Cubic Sc2Hf2O7 from first principles

Sc2Hf2O7 was modelled from Sc2Ti2O7 (Fd-3m; itself made from Y2Zr2O7 by substitution) by replacing Ti by Hf.

How was it computed?
r2SCAN: meta-GGA DFT (VASP), gave the structure
r2SCAN0: hybrid DFT (VASP), at the r2SCAN geometry
PBEsol: plane-wave DFT (VASP), relaxed for itself
SevenNet-l3i5: machine-learned potential, relaxed for itself

Computing times, on virtual CPUs of a shared Intel Xeon server
Method | k-points | One run
r2SCAN (VASP) | 4×4×4 | not given
r2SCAN (GPAW) | 4×4×4 | 48 min on 8 CPUs
PBEsol (VASP) | 4×4×4 | not given
mBJ (VASP) | 4×4×4 | not given
r2SCAN0 (VASP) | 2×2×2 | not given
SevenNet-l3i5 | n/a | 1.2 s on 1 CPU
One run is the wall time to compute the 22-atom cell from scratch, at fixed geometry with those k-points, plus any analysis of its bands, orbitals and charges, which differs between methods.

A machine-learned potential finds that this structure, once disturbed, distorts and gains at least 109 meV per atom.

What does the calculation predict?
Property | r2SCAN | r2SCAN0 | PBEsol | SevenNet-l3i5
Band gap (eV) | 2.87 | 4.93 | 2.14 | n/a
Formation energy (eV/atom) | −3.700 | n/a | −3.454 | −3.335
Volume per atom (Å³) | 11.93 | n/a | 11.77 | 12.17
Bulk modulus (GPa) | n/a | n/a | n/a | 168
Harmonic-mean electron mass (m_e) | 0.689 | n/a | 0.644 | n/a

In r2SCAN the valence edge is mainly O p; the conduction edge is mainly Hf d and O p.

What is known of its stability?
At 0 K, SevenNet-l3i5 finds it unstable, with imaginary vibration at the zone centre (down to 156i cm⁻¹).

Where are the atoms?
{"space_group": "Fd-3m (No. 227, origin choice 1)", "abc_angstrom": [10.162, 10.162, 10.162], "angles": [90, 90, 90], "sites": [["O", "48f", 0, 0, 0.2795], ["O", "8a", 0, 0, 0], ["Sc", "16c", 0.125, 0.125, 0.125], ["Hf", "16d", 0.125, 0.125, 0.625]]}

Hf has 6 O at 2.04 Å; Sc has 8 O at 2.20 to 2.39 Å.